Monoclinic WSe3 from first principles

WSe3 was built from WO3 (P21/c) by replacing O by Se.

VASP relaxed the cell in PBEsol, with PBE PAW potentials (Se, W_sv), a 520 eV cutoff, Gaussian smearing of 0.1 eV. A copy was also relaxed with the machine-learned potential PET-OMAD-S.

Computing times, on virtual CPUs of a shared server
Method | k-points | One run
PBEsol (VASP) | 3×4×3 | 5.8 min on 12 CPUs
r2SCAN (VASP) | 3×4×3 | 5.4 min on 16 CPUs
PET-OMAD-S | n/a | under 1 s on 1 CPU
One run is the wall time to compute the 32-atom cell from scratch, at fixed geometry with those k-points, plus any analysis of its bands, orbitals and charges, which differs between methods.

An atom moved by 1.0 Å as the cell relaxed, so its bonds may not be those that it was built with. The relaxed crystal lies within 0.1 Å of the higher symmetry Imma. In a test of crystals so near a higher symmetry, about one in twenty had stopped over 1 meV per atom short of its minimum. The density of states is a broadened average over interpolated bands, and can be 20% or more from the value at the Fermi level itself.

data_WSe3
_symmetry_space_group_name_H-M 'C2/m'
_symmetry_Int_Tables_number 12
_cell_length_a 9.148
_cell_length_b 8.713
_cell_length_c 5.897
_cell_angle_alpha 90
_cell_angle_beta 130.05
_cell_angle_gamma 90
loop_
_atom_site_label
_atom_site_fract_x
_atom_site_fract_y
_atom_site_fract_z
Se1 0 0.1473 0
Se2 0.2469 0 0.703
Se3 0 0.353 0.5
W1 0.25 0.25 0.5

Property | Method and value
Formation energy (eV/atom) | PBEsol gives −0.074
Volume per atom (Å³) | PBEsol gives 22.49, PET-OMAD-S gives 22.23
Density of states within 0.4 eV of E_F (states/eV per atom) | PBEsol gives 0.56

It has no band gap in PBEsol, and the states at the Fermi level are mainly W d and Se p.

At 0 K, PET-OMAD-S finds it unstable, with imaginary vibration at the zone centre (down to 41i cm⁻¹).